Magnetic moments of K3CoV2O8 (C2/m)

The starting structure is that of K3V3O8 (P-3m1), with the V on one of its sites replaced by Co.

Method
VASP relaxed the atoms and the lattice in PBE+U, with PBE PAW potentials (O, K_sv, V_pv, Co), a 520 eV cutoff, Gaussian smearing of 0.05 eV, U = 3.25 eV on V d, U = 3.32 eV on Co d and 5×5×3 k-points along the computed cell's own vectors. r2SCAN was run once at that geometry, with no U, from the same starting spins. The spins are collinear and spin–orbit coupling is left out, so no moment has an orbital part. An atom's moment is the part within a sphere round it, so the atoms' moments needn't add up to the cell's. In a test, such moments on V to Ni lay typically 0.2 to 0.4 μB from measured ordered moments. In a test, a search of spin orders like the one below ended with antiparallel spins for three in four known antiferromagnets, and with parallel ones for seven in eight ferromagnets.

Computing times, on virtual CPUs of a shared server
Method | k-points | Work | Runs | Total CPU time
PBE+U (VASP) | 5×5×3 | 1 cell of 14 atoms, relaxed | 33 | 15 h
r2SCAN (VASP) | 5×5×3 | 1 cell of 14 atoms, fixed geometry | 1 | 51 min
A total includes any relaxation, mostly from another method's geometry, and further runs for band edges, spin states, other properties or references, whose cells and meshes can differ.

The PBE+U formation energy is against the pure elements, each relaxed by the same method but with no U on V or Co. It includes the fitted corrections of Wang et al. (2021) that the Materials Project uses: −0.687 eV for each O, −1.700 eV for each V and −1.638 eV for each Co. In a test on known compounds, such values lay typically 0.05 eV per atom from measured enthalpies, and over 0.18 in one case of ten. It doesn't show whether the crystal is stable against other compounds.

Structure
The crystal is monoclinic (C2/m). Its 14-atom cell in fractional coordinates:
a, b, c = 5.804, 5.708, 7.529 Å; α, β, γ = 91.69°, 90°, 120.56°
O 0.3321 0.6632 0.9605
O 0.6674 0.3339 0.0363
O 0.3468 0.1846 0.3405
O 0.8388 0.1846 0.3405
O 0.8488 0.6967 0.3383
O 0.1507 0.3004 0.6585
O 0.1607 0.8125 0.6563
O 0.6527 0.8125 0.6563
K 0.9997 0.9985 0.9984
K 0.3388 0.6766 0.3077
K 0.6607 0.3205 0.689
V 0.3268 0.6527 0.7367
V 0.6727 0.3444 0.26
Co 0.9997 0.9985 0.4984

Spin moments in μB, in the same order of atoms:
PBE+U: 0.02 0.02 0.07 0.07 0.17 0.17 0.07 0.07 0.00 0.00 0.00 0.08 0.08 3.10
r2SCAN: 0.02 0.02 0.08 0.08 0.20 0.20 0.08 0.08 0.00 0.00 0.00 0.06 0.06 3.05

Results
Property | Method and value
Net spin moment of the 14-atom cell | PBE+U gives 4.00 μB, r2SCAN gives 3.99 μB
Formation energy | PBE+U gives −2.163 eV/atom
Volume | PBE+U gives 15.33 Å³ per atom

In PBE+U the state given has parallel spins, and a gap at the computed k-points. Its spins started with sizes of 3 μB on V and 4 μB on Co. The crystal was first relaxed from a start with parallel spins, and two other patterns of signs were then tried at that geometry. The first state was taken further. The nearest other had antiparallel spins that cancel, and lay 2 meV per atom of Co above it. So small a difference leaves the true order open. The same was done from low starting moments on Co, which ended 31 meV per atom higher, with no moment on Co. While the symmetry was kept, the lowest of these states had partly filled d levels and no gap. So it was relaxed again with no symmetry, which lets the d orbitals fill otherwise. That lowered it by 27 meV per atom, and gave the structure and values here. The orders weren't compared again. Any distortions of under 0.02 Å were then averaged out. The crystal started in the space group P-3m1 and ended in C2/m. That change may belong to this one state at 0 K, and need not be seen in a sample.